Relaxed structures: LaAgSb2

One point defect at a time was put into LaAgSb2: Sb vacancy (4-fold site); Sb vacancy (8-fold site); B interstitial. The perfect cell has 32 atoms. Its lattice was held, and the atoms relaxed.

A neutral Sb vacancy (8-fold site) in LaAgSb2 (P4/nmm), 32-atom cell, relaxed in r2SCAN (VASP):
{"group": "I-4m2", "cell": {"a": 8.81, "c": 22.121}, "sites": [["Ag", "2c", 0, 0.5, 0.25], ["Ag", "2d", 0, 0.5, 0.75], ["Ag", "4e", 0, 0, 0.2497], ["Ag", "8h", 0.2488, 0.2512, 0.25], ["La", "8i", 0, 0.2502, 0.3822], ["La", "8i", 0, 0.2553, 0.8815], ["Sb", "2b", 0, 0, 0.5], ["Sb", "4f", 0, 0.5, 0.0002], ["Sb", "8g", 0.246, 0.246, 0], ["Sb", "8i", 0, 0.2479, 0.1654], ["Sb", "8i", 0, 0.2492, 0.6664]]}

A neutral Sb vacancy (8-fold site) in LaAgSb2 (P4/nmm), 32-atom cell, relaxed in PBEsol (VASP):
{"group": "I-4m2", "cell": {"a": 8.755, "c": 21.293}, "sites": [["Ag", "2a", 0, 0, 0], ["Ag", "2b", 0, 0, 0.5], ["Ag", "4f", 0, 0.5, 0.5002], ["Ag", "8g", 0.2494, 0.2494, 0], ["La", "8i", 0, 0.2457, 0.6302], ["La", "8i", 0, 0.2501, 0.1303], ["Sb", "2c", 0, 0.5, 0.25], ["Sb", "4e", 0, 0, 0.2496], ["Sb", "8h", 0.2467, 0.2533, 0.75], ["Sb", "8i", 0, 0.2505, 0.4146], ["Sb", "8i", 0, 0.2518, 0.9141]]}

A neutral B interstitial in LaAgSb2 (P4/nmm), 32-atom cell, relaxed in r2SCAN (VASP):
{"group": "I4mm", "cell": {"a": 8.81, "c": 22.121}, "sites": [["Ag", "8d", 0, 0.2503, 0.2497], ["Ag", "8d", 0, 0.2597, 0.7493], ["B", "2a", 0, 0, 0.5599], ["La", "2a", 0, 0, 0.3816], ["La", "2a", 0, 0, 0.8821], ["La", "4b", 0, 0.5, 0.3806], ["La", "8c", 0.2469, 0.2469, 0.117], ["Sb", "2a", 0, 0, 0.1663], ["Sb", "2a", 0, 0, 0.6665], ["Sb", "4b", 0, 0.5, 0.163], ["Sb", "8c", 0.2491, 0.2491, 0.8337], ["Sb", "8d", 0, 0.2456, 0], ["Sb", "8d", 0, 0.2489, 0.5021]]}

A neutral B interstitial in LaAgSb2 (P4/nmm), 32-atom cell, relaxed in PBEsol (VASP):
{"group": "I4mm", "cell": {"a": 8.755, "c": 21.293}, "sites": [["Ag", "8d", 0, 0.2502, 0.2494], ["Ag", "8d", 0, 0.2604, 0.7497], ["B", "2a", 0, 0, 0.5596], ["La", "2a", 0, 0, 0.3796], ["La", "2a", 0, 0, 0.8801], ["La", "4b", 0, 0.5, 0.3787], ["La", "8c", 0.2486, 0.2486, 0.1189], ["Sb", "2a", 0, 0, 0.1643], ["Sb", "2a", 0, 0, 0.6697], ["Sb", "4b", 0, 0.5, 0.1612], ["Sb", "8c", 0.2495, 0.2495, 0.8351], ["Sb", "8d", 0, 0.246, 0.0001], ["Sb", "8d", 0, 0.2507, 0.5012]]}
